Relaxed structures: Y5Ge3

In Y5Ge3, one Ge atom in 12 was replaced by Cr or Au. All runs used one cell of 32 atoms, in which the atoms and the lattice relaxed.

Cr substituting for Ge in Y5Ge3 (P63/mcm), 1 in 12, spin-polarized, relaxed in r2SCAN:
{"group": "Amm2", "cell": {"a": 12.883, "b": 14.873, "c": 8.471}, "sites": [["Cr", "2b", 0.5, 0, 0.5853], ["Ge", "2a", 0, 0, 0.6074], ["Ge", "4c", 0.2643, 0, 0.4002], ["Ge", "4d", 0, 0.1958, 0.198], ["Ge", "4e", 0.5, 0.1951, 0.1951], ["Ge", "8f", 0.2457, 0.1962, 0.8048], ["Y", "2a", 0, 0, 0.2424], ["Y", "2b", 0.5, 0, 0.2385], ["Y", "4c", 0.2506, 0, 0.7565], ["Y", "4d", 0, 0.1224, 0.8788], ["Y", "4e", 0.5, 0.1205, 0.8718], ["Y", "8f", 0.1242, 0.1648, 0.5015], ["Y", "8f", 0.2491, 0.1214, 0.1238], ["Y", "8f", 0.375, 0.1753, 0.5014]]}

Cr substituting for Ge in Y5Ge3 (P63/mcm), 1 in 12, spin-polarized, relaxed in PBEsol:
{"group": "Amm2", "cell": {"a": 12.651, "b": 14.698, "c": 8.383}, "sites": [["Cr", "2b", 0.5, 0, 0.5881], ["Ge", "2a", 0, 0, 0.6057], ["Ge", "4c", 0.264, 0, 0.4011], ["Ge", "4d", 0, 0.1968, 0.1982], ["Ge", "4e", 0.5, 0.1955, 0.1948], ["Ge", "8f", 0.246, 0.197, 0.8042], ["Y", "2a", 0, 0, 0.2411], ["Y", "2b", 0.5, 0, 0.2447], ["Y", "4c", 0.2509, 0, 0.7565], ["Y", "4d", 0, 0.1221, 0.8788], ["Y", "4e", 0.5, 0.119, 0.87], ["Y", "8f", 0.1247, 0.1646, 0.501], ["Y", "8f", 0.2501, 0.1215, 0.1233], ["Y", "8f", 0.3752, 0.1736, 0.5019]]}

Cr substituting for Ge in Y5Ge3 (P63/mcm), 1 in 12, spin-polarized, relaxed in r2SCAN+rVV10:
{"group": "Amm2", "cell": {"a": 12.816, "b": 14.83, "c": 8.45}, "sites": [["Cr", "2b", 0.5, 0, 0.5849], ["Ge", "2a", 0, 0, 0.6072], ["Ge", "4c", 0.2644, 0, 0.4004], ["Ge", "4d", 0, 0.196, 0.198], ["Ge", "4e", 0.5, 0.1952, 0.1953], ["Ge", "8f", 0.2457, 0.1963, 0.8047], ["Y", "2a", 0, 0, 0.2422], ["Y", "2b", 0.5, 0, 0.2381], ["Y", "4c", 0.2504, 0, 0.7568], ["Y", "4d", 0, 0.1223, 0.8789], ["Y", "4e", 0.5, 0.1204, 0.8718], ["Y", "8f", 0.1244, 0.1647, 0.5014], ["Y", "8f", 0.2491, 0.1214, 0.1238], ["Y", "8f", 0.3749, 0.1752, 0.5015]]}

Au substituting for Ge in Y5Ge3 (P63/mcm), 1 in 12, relaxed in r2SCAN:
{"group": "Amm2", "cell": {"a": 12.951, "b": 14.756, "c": 8.483}, "sites": [["Au", "2b", 0.5, 0, 0.6017], ["Ge", "2a", 0, 0, 0.605], ["Ge", "4c", 0.2498, 0, 0.3938], ["Ge", "4d", 0, 0.1963, 0.1963], ["Ge", "4e", 0.5, 0.1966, 0.1976], ["Ge", "8f", 0.248, 0.1969, 0.8039], ["Y", "2a", 0, 0, 0.2422], ["Y", "2b", 0.5, 0, 0.2472], ["Y", "4c", 0.2485, 0, 0.7542], ["Y", "4d", 0, 0.1216, 0.8773], ["Y", "4e", 0.5, 0.1211, 0.8787], ["Y", "8f", 0.1241, 0.1668, 0.4992], ["Y", "8f", 0.2485, 0.1216, 0.1213], ["Y", "8f", 0.3747, 0.1672, 0.5025]]}

Au substituting for Ge in Y5Ge3 (P63/mcm), 1 in 12, relaxed in PBEsol:
{"group": "Amm2", "cell": {"a": 12.702, "b": 14.645, "c": 8.403}, "sites": [["Au", "2b", 0.5, 0, 0.602], ["Ge", "2a", 0, 0, 0.6042], ["Ge", "4c", 0.2507, 0, 0.3946], ["Ge", "4d", 0, 0.1966, 0.1966], ["Ge", "4e", 0.5, 0.1968, 0.1985], ["Ge", "8f", 0.248, 0.1972, 0.8034], ["Y", "2a", 0, 0, 0.2417], ["Y", "2b", 0.5, 0, 0.2467], ["Y", "4c", 0.2481, 0, 0.7536], ["Y", "4d", 0, 0.1216, 0.8772], ["Y", "4e", 0.5, 0.1215, 0.8795], ["Y", "8f", 0.1243, 0.1666, 0.4993], ["Y", "8f", 0.2486, 0.1214, 0.1211], ["Y", "8f", 0.374, 0.1685, 0.5024]]}

Au substituting for Ge in Y5Ge3 (P63/mcm), 1 in 12, relaxed in r2SCAN+rVV10:
{"group": "Amm2", "cell": {"a": 12.877, "b": 14.719, "c": 8.46}, "sites": [["Au", "2b", 0.5, 0, 0.6017], ["Ge", "2a", 0, 0, 0.6048], ["Ge", "4c", 0.2502, 0, 0.3941], ["Ge", "4d", 0, 0.1964, 0.1964], ["Ge", "4e", 0.5, 0.1966, 0.1978], ["Ge", "8f", 0.248, 0.197, 0.8038], ["Y", "2a", 0, 0, 0.242], ["Y", "2b", 0.5, 0, 0.2471], ["Y", "4c", 0.2486, 0, 0.7542], ["Y", "4d", 0, 0.1216, 0.8773], ["Y", "4e", 0.5, 0.121, 0.8788], ["Y", "8f", 0.1242, 0.1667, 0.4992], ["Y", "8f", 0.2486, 0.1215, 0.1213], ["Y", "8f", 0.3746, 0.1674, 0.5025]]}
